Relaxed structures: SiGe

One point defect at a time was put into SiGe: Ge-on-Si antisite; Ge vacancy; Si-on-Ge antisite. The perfect cell has 52 atoms. Its lattice was held, and the atoms relaxed.

A neutral Ge-on-Si antisite in SiGe (R-3m), 52-atom cell, relaxed in PBE (GPAW):
{"group": "R3", "cell": {"a": 14.319, "c": 19.417}, "sites": [["Ge", "3a", 0, 0, 0.2049], ["Ge", "3a", 0, 0, 0.3335], ["Ge", "3a", 0, 0, 0.8303], ["Ge", "9b", 0.0256, 0.5897, 0.0001], ["Ge", "9b", 0.0257, 0.5892, 0.8716], ["Ge", "9b", 0.0509, 0.1794, 0.5378], ["Ge", "9b", 0.0515, 0.1799, 0.6662], ["Ge", "9b", 0.1026, 0.359, 0.0002], ["Ge", "9b", 0.1028, 0.3588, 0.8717], ["Ge", "9b", 0.18, 0.1285, 0.0009], ["Ge", "9b", 0.1828, 0.1303, 0.8726], ["Si", "3a", 0, 0, 0.706], ["Si", "9b", 0.0252, 0.59, 0.497], ["Si", "9b", 0.0261, 0.5901, 0.3754], ["Si", "9b", 0.0508, 0.1794, 0.1635], ["Si", "9b", 0.0513, 0.1796, 0.0418], ["Si", "9b", 0.1019, 0.3585, 0.4966], ["Si", "9b", 0.1026, 0.3592, 0.3749], ["Si", "9b", 0.1794, 0.1285, 0.4966], ["Si", "9b", 0.1795, 0.1282, 0.3749]]}

A neutral Si-on-Ge antisite in SiGe (R-3m), 52-atom cell, relaxed in PBE (GPAW):
{"group": "R3", "cell": {"a": 14.319, "c": 19.417}, "sites": [["Ge", "3a", 0, 0, 0.9467], ["Ge", "9b", 0.0255, 0.5896, 0.6155], ["Ge", "9b", 0.0262, 0.5896, 0.4868], ["Ge", "9b", 0.0513, 0.1795, 0.2822], ["Ge", "9b", 0.0516, 0.1796, 0.1535], ["Ge", "9b", 0.1025, 0.3585, 0.6159], ["Ge", "9b", 0.1034, 0.3596, 0.4872], ["Ge", "9b", 0.1794, 0.1282, 0.6156], ["Ge", "9b", 0.1796, 0.1278, 0.487], ["Si", "3a", 0, 0, 0.3237], ["Si", "3a", 0, 0, 0.4455], ["Si", "3a", 0, 0, 0.8203], ["Si", "9b", 0.0257, 0.5898, 0.9904], ["Si", "9b", 0.0258, 0.5902, 0.1122], ["Si", "9b", 0.0501, 0.1761, 0.7797], ["Si", "9b", 0.051, 0.1789, 0.6577], ["Si", "9b", 0.1019, 0.3589, 0.1121], ["Si", "9b", 0.1024, 0.359, 0.9904], ["Si", "9b", 0.1791, 0.1279, 0.9899], ["Si", "9b", 0.1796, 0.1279, 0.1117]]}
